Computed properties of Mg3Zr3Sc (Cmcm)

Mg3Zr3Sc was modelled from Mg3Zr4 (I4/mmm) by replacing 25% of the Zr by Sc in an ordered pattern.

VASP relaxed the cell in r2SCAN, with PBE PAW potentials (Mg, Sc_sv, Zr_sv), a 450 eV cutoff, Gaussian smearing of 0.1 eV. A copy was also relaxed with PBEsol (VASP) and the machine-learned potential PET-MAD-S 1.6.

Computing times, on virtual CPUs of a shared Intel Xeon server
Method | k-points | One run
r2SCAN (VASP) | 7×7×7 | 4.6 min on 16 CPUs
PBEsol (VASP) | 7×7×7 | 3.3 min on 12 CPUs
PET-MAD-S 1.6 | n/a | under 1 s on 1 CPU
One run is the wall time to compute the 14-atom cell from scratch, at fixed geometry with those k-points, plus any analysis of its bands, orbitals and charges, which differs between methods.

The density of states is a broadened average over interpolated bands, and can be 20% or more from the value at the Fermi level itself.

The crystal is orthorhombic (Cmcm). Its primitive cell in POSCAR format:
Mg3Zr3Sc
1.0
3.206 3.206 0
3.2065 -3.2065 0
-1.603 -1.603 -15.7133
Mg Sc Zr
6 2 6
Direct
0.0001 0 0.0003
0.4999 0.5 0.9997
0.7163 0 0.4326
0.2167 0.5 0.4333
0.7837 0.5 0.5674
0.2833 0 0.5667
0.8563 0 0.7126
0.6437 0.5 0.2874
0.3578 0.5 0.7156
0.1422 0 0.2844
0.5746 0 0.1493
0.0746 0.5 0.1492
0.9254 0.5 0.8507
0.4254 0 0.8508

At 0 K, PET-MAD-S 1.6 finds no imaginary vibration in a supercell of 56 atoms. Its r2SCAN energy of mixing from Mg3Zr4 and Mg3Sc4 in the I4/mmm structure is −16 meV/atom.

Method | Formation energy (eV/atom) | Volume per atom (Å³) | Bulk modulus (GPa) | Density of states within 0.4 eV of E_F (states/eV per atom)
r2SCAN | −0.045 | 23.08 | n/a | 0.68
PBEsol | −0.032 | 22.44 | n/a | 0.78
PET-MAD-S 1.6 | −0.011 | 23.25 | 51 | n/a

It has no band gap in r2SCAN, and the states at the Fermi level are mainly Zr d.